Relaxed structures: In2Ga2AsSb3

One point defect at a time was put into In2Ga2AsSb3: Ga vacancy (next to 1 As and 3 Sb); As-on-In antisite (site 2 of 2). The perfect cell has 32 atoms. Its lattice was held, and the atoms relaxed.

A neutral Ga vacancy (next to 1 As and 3 Sb) in In2Ga2AsSb3 (R3m), 32-atom cell, relaxed in r2SCAN:
{"group": "R3m", "cell": {"a": 8.821, "c": 43.432}, "sites": [["As", "3a", 0, 0, 0.0562], ["As", "9b", 0.0007, 0.5003, 0.0617], ["Ga", "3a", 0, 0, 0.7437], ["Ga", "9b", 0.009, 0.5045, 0.7428], ["Ga", "9b", 0.1696, 0.3392, 0.338], ["In", "3a", 0, 0, 0.2548], ["In", "3a", 0, 0, 0.4971], ["In", "9b", 0.0002, 0.5001, 0.2564], ["In", "9b", 0.1668, 0.3335, 0.831], ["Sb", "3a", 0, 0, 0.3198], ["Sb", "3a", 0, 0, 0.5625], ["Sb", "3a", 0, 0, 0.8054], ["Sb", "9b", 0.0015, 0.5008, 0.8049], ["Sb", "9b", 0.0017, 0.5008, 0.5625], ["Sb", "9b", 0.1753, 0.3506, 0.6545]]}

A neutral Ga vacancy (next to 1 As and 3 Sb) in In2Ga2AsSb3 (R3m), 32-atom cell, relaxed in PBE:
{"group": "R3m", "cell": {"a": 8.936, "c": 43.968}, "sites": [["As", "3a", 0, 0, 0.9455], ["As", "9b", 0.1671, 0.3341, 0.2718], ["Ga", "3a", 0, 0, 0.2565], ["Ga", "9b", 0.0077, 0.5038, 0.9956], ["Ga", "9b", 0.1716, 0.3431, 0.591], ["In", "3a", 0, 0, 0.5027], ["In", "3a", 0, 0, 0.745], ["In", "9b", 0.0003, 0.5001, 0.7432], ["In", "9b", 0.0003, 0.5002, 0.5023], ["Sb", "3a", 0, 0, 0.1945], ["Sb", "3a", 0, 0, 0.4371], ["Sb", "3a", 0, 0, 0.68], ["Sb", "9b", 0.023, 0.5115, 0.6784], ["Sb", "9b", 0.1674, 0.3349, 0.5285], ["Sb", "9b", 0.1676, 0.3351, 0.7706]]}

A neutral As-on-In antisite (site 2 of 2) in In2Ga2AsSb3 (R3m), 32-atom cell, relaxed in r2SCAN:
{"group": "R3m", "cell": {"a": 8.821, "c": 43.432}, "sites": [["As", "3a", 0, 0, 0.0624], ["As", "3a", 0, 0, 0.2531], ["As", "9b", 0.0002, 0.5001, 0.0625], ["Ga", "3a", 0, 0, 0.0058], ["Ga", "3a", 0, 0, 0.7445], ["Ga", "9b", 0.0002, 0.5001, 0.0059], ["Ga", "9b", 0.1669, 0.3337, 0.0771], ["In", "3a", 0, 0, 0.4966], ["In", "9b", 0.0038, 0.5019, 0.2546], ["In", "9b", 0.1675, 0.3351, 0.8301], ["Sb", "3a", 0, 0, 0.3194], ["Sb", "3a", 0, 0, 0.5615], ["Sb", "3a", 0, 0, 0.8061], ["Sb", "9b", 0.0001, 0.5001, 0.3194], ["Sb", "9b", 0.1668, 0.3337, 0.1386], ["Sb", "9b", 0.1677, 0.3354, 0.8954]]}

A neutral As-on-In antisite (site 2 of 2) in In2Ga2AsSb3 (R3m), 32-atom cell, relaxed in PBE:
{"group": "R3m", "cell": {"a": 8.936, "c": 43.968}, "sites": [["As", "3a", 0, 0, 0.7469], ["As", "3a", 0, 0, 0.9375], ["As", "9b", 0.1672, 0.3343, 0.2709], ["Ga", "3a", 0, 0, 0.2557], ["Ga", "3a", 0, 0, 0.9941], ["Ga", "9b", 0.0002, 0.5001, 0.9943], ["Ga", "9b", 0.0004, 0.5002, 0.2563], ["In", "3a", 0, 0, 0.5034], ["In", "9b", 0.0024, 0.5012, 0.5032], ["In", "9b", 0.1688, 0.3377, 0.0787], ["Sb", "3a", 0, 0, 0.1936], ["Sb", "3a", 0, 0, 0.4385], ["Sb", "3a", 0, 0, 0.6813], ["Sb", "9b", 0.0002, 0.5001, 0.6806], ["Sb", "9b", 0.0005, 0.5003, 0.1947], ["Sb", "9b", 0.0023, 0.5012, 0.4377]]}
